Relaxed structures: Y3Ru2Zn4

Biaxial strain was applied to Y3Ru2Zn4 in the (001) plane. Positive strain is tensile. Indices refer to the conventional cell of the ordered crystal (C2/m). The atoms and the rest of the lattice relaxed, so that the only stress is the imposed one.

Y3Ru2Zn4 (C2/m), unstable to distortion according to a learned potential, relaxed in HSEsol:
{"group": "C2/m", "cell": {"a": 10.781, "b": 4.095, "c": 8.665, "beta": 117.14}, "sites": [["Ru", "4i", 0.0908, 0.5, 0.2506], ["Y", "2a", 0, 0, 0], ["Y", "4i", 0.1936, 0.5, 0.6242], ["Zn", "4i", 0.0076, 0, 0.3504], ["Zn", "4i", 0.2262, 0.5, 0.0715]]}

Y3Ru2Zn4 (C2/m), +1% biaxial strain in the (001) plane, relaxed in r2SCAN:
{"group": "C2/m", "cell": {"a": 10.958, "b": 4.177, "c": 8.509, "beta": 115.08}, "sites": [["Ru", "4i", 0.0952, 0.5, 0.2553], ["Y", "2a", 0, 0, 0], ["Y", "4i", 0.1907, 0.5, 0.634], ["Zn", "4i", 0.0201, 0, 0.3613], ["Zn", "4i", 0.2193, 0.5, 0.0596]]}

Y3Ru2Zn4 (C2/m), +1% biaxial strain in the (001) plane, relaxed in PBEsol:
{"group": "C2/m", "cell": {"a": 10.635, "b": 4.242, "c": 8.408, "beta": 116.98}, "sites": [["Ru", "4i", 0.085, 0.5, 0.2486], ["Y", "2a", 0, 0, 0], ["Y", "4i", 0.1914, 0.5, 0.6301], ["Zn", "4i", 0.0116, 0, 0.3554], ["Zn", "4i", 0.2172, 0.5, 0.0562]]}

Y3Ru2Zn4 (C2/m), +1% biaxial strain in the (001) plane, relaxed in HSE06:
{"group": "C2/m", "cell": {"a": 11.056, "b": 4.158, "c": 8.703, "beta": 117.14}, "sites": [["Ru", "4i", 0.0932, 0.5, 0.2527], ["Y", "2a", 0, 0, 0], ["Y", "4i", 0.1943, 0.5, 0.625], ["Zn", "4i", 0.0094, 0, 0.3509], ["Zn", "4i", 0.2224, 0.5, 0.0685]]}

Y3Ru2Zn4 (C2/m), +1% biaxial strain in the (001) plane, relaxed in HSEsol:
{"group": "C2/m", "cell": {"a": 10.887, "b": 4.136, "c": 8.576, "beta": 117.38}, "sites": [["Ru", "4i", 0.0906, 0.5, 0.2511], ["Y", "2a", 0, 0, 0], ["Y", "4i", 0.1937, 0.5, 0.6257], ["Zn", "4i", 0.0085, 0, 0.3509], ["Zn", "4i", 0.2206, 0.5, 0.0647]]}

Y3Ru2Zn4 (C2/m), +2% biaxial strain in the (001) plane, relaxed in r2SCAN:
{"group": "C2/m", "cell": {"a": 11.068, "b": 4.218, "c": 8.432, "beta": 115.24}, "sites": [["Ru", "4i", 0.095, 0.5, 0.2558], ["Y", "2a", 0, 0, 0], ["Y", "4i", 0.1907, 0.5, 0.6353], ["Zn", "4i", 0.0222, 0, 0.3629], ["Zn", "4i", 0.2151, 0.5, 0.0546]]}

Y3Ru2Zn4 (C2/m), +2% biaxial strain in the (001) plane, relaxed in PBEsol:
{"group": "C2/m", "cell": {"a": 10.74, "b": 4.284, "c": 8.338, "beta": 117.15}, "sites": [["Ru", "4i", 0.085, 0.5, 0.2489], ["Y", "2a", 0, 0, 0], ["Y", "4i", 0.191, 0.5, 0.6314], ["Zn", "4i", 0.0139, 0, 0.3569], ["Zn", "4i", 0.2124, 0.5, 0.0502]]}

Y3Ru2Zn4 (C2/m), +2% biaxial strain in the (001) plane, relaxed in HSE06:
{"group": "C2/m", "cell": {"a": 11.166, "b": 4.199, "c": 8.626, "beta": 117.44}, "sites": [["Ru", "4i", 0.0928, 0.5, 0.253], ["Y", "2a", 0, 0, 0], ["Y", "4i", 0.1943, 0.5, 0.6263], ["Zn", "4i", 0.0106, 0, 0.3515], ["Zn", "4i", 0.2172, 0.5, 0.0623]]}

Y3Ru2Zn4 (C2/m), +2% biaxial strain in the (001) plane, relaxed in HSEsol:
{"group": "C2/m", "cell": {"a": 10.994, "b": 4.177, "c": 8.503, "beta": 117.78}, "sites": [["Ru", "4i", 0.0899, 0.5, 0.2511], ["Y", "2a", 0, 0, 0], ["Y", "4i", 0.1937, 0.5, 0.6266], ["Zn", "4i", 0.0092, 0, 0.3511], ["Zn", "4i", 0.2153, 0.5, 0.0585]]}

Y3Ru2Zn4 (C2/m), +3% biaxial strain in the (001) plane, relaxed in r2SCAN:
{"group": "C2/m", "cell": {"a": 11.178, "b": 4.259, "c": 8.37, "beta": 115.53}, "sites": [["Ru", "4i", 0.0945, 0.5, 0.2561], ["Y", "2a", 0, 0, 0], ["Y", "4i", 0.1908, 0.5, 0.636], ["Zn", "4i", 0.0237, 0, 0.364], ["Zn", "4i", 0.2115, 0.5, 0.0506]]}

Y3Ru2Zn4 (C2/m), +3% biaxial strain in the (001) plane, relaxed in PBEsol:
{"group": "C2/m", "cell": {"a": 10.846, "b": 4.326, "c": 8.28, "beta": 117.38}, "sites": [["Ru", "4i", 0.0847, 0.5, 0.2491], ["Y", "2a", 0, 0, 0], ["Y", "4i", 0.1907, 0.5, 0.6321], ["Zn", "4i", 0.0158, 0, 0.3582], ["Zn", "4i", 0.2084, 0.5, 0.0453]]}

Y3Ru2Zn4 (C2/m), +3% biaxial strain in the (001) plane, relaxed in HSE06:
{"group": "C2/m", "cell": {"a": 11.275, "b": 4.24, "c": 8.555, "beta": 117.73}, "sites": [["Ru", "4i", 0.0923, 0.5, 0.2533], ["Y", "2a", 0, 0, 0], ["Y", "4i", 0.1944, 0.5, 0.6275], ["Zn", "4i", 0.0119, 0, 0.3525], ["Zn", "4i", 0.2118, 0.5, 0.0559]]}

Y3Ru2Zn4 (C2/m), +3% biaxial strain in the (001) plane, relaxed in HSEsol:
{"group": "C2/m", "cell": {"a": 11.102, "b": 4.218, "c": 8.436, "beta": 118.12}, "sites": [["Ru", "4i", 0.0892, 0.5, 0.2512], ["Y", "2a", 0, 0, 0], ["Y", "4i", 0.1937, 0.5, 0.6276], ["Zn", "4i", 0.0101, 0, 0.3517], ["Zn", "4i", 0.21, 0.5, 0.052]]}

Y3Ru2Zn4 (C2/m), +3% biaxial strain in the (001) plane, other dimensions held, relaxed in r2SCAN:
{"group": "C2/m", "cell": {"a": 11.172, "b": 4.259, "c": 8.657, "beta": 115.85}, "sites": [["Ru", "4i", 0.0964, 0.5, 0.2555], ["Y", "2a", 0, 0, 0], ["Y", "4i", 0.1915, 0.5, 0.6323], ["Zn", "4i", 0.0225, 0, 0.3609], ["Zn", "4i", 0.2173, 0.5, 0.0601]]}

Y3Ru2Zn4 (C2/m), +3% biaxial strain in the (001) plane, other dimensions held, relaxed in PBEsol:
{"group": "C2/m", "cell": {"a": 10.845, "b": 4.326, "c": 8.544, "beta": 117.49}, "sites": [["Ru", "4i", 0.0859, 0.5, 0.2492], ["Y", "2a", 0, 0, 0], ["Y", "4i", 0.1917, 0.5, 0.629], ["Zn", "4i", 0.0146, 0, 0.3557], ["Zn", "4i", 0.2133, 0.5, 0.0545]]}

Y3Ru2Zn4 (C2/m), +3% biaxial strain in the (001) plane, other dimensions held, relaxed in HSE06:
{"group": "C2/m", "cell": {"a": 11.275, "b": 4.24, "c": 8.848, "beta": 117.6}, "sites": [["Ru", "4i", 0.0949, 0.5, 0.2532], ["Y", "2a", 0, 0, 0], ["Y", "4i", 0.1955, 0.5, 0.6239], ["Zn", "4i", 0.0121, 0, 0.3505], ["Zn", "4i", 0.2203, 0.5, 0.0694]]}

Y3Ru2Zn4 (C2/m), +3% biaxial strain in the (001) plane, other dimensions held, relaxed in HSEsol:
{"group": "C2/m", "cell": {"a": 11.103, "b": 4.218, "c": 8.72, "beta": 117.84}, "sites": [["Ru", "4i", 0.092, 0.5, 0.2516], ["Y", "2a", 0, 0, 0], ["Y", "4i", 0.1946, 0.5, 0.6243], ["Zn", "4i", 0.0109, 0, 0.3503], ["Zn", "4i", 0.2186, 0.5, 0.0658]]}
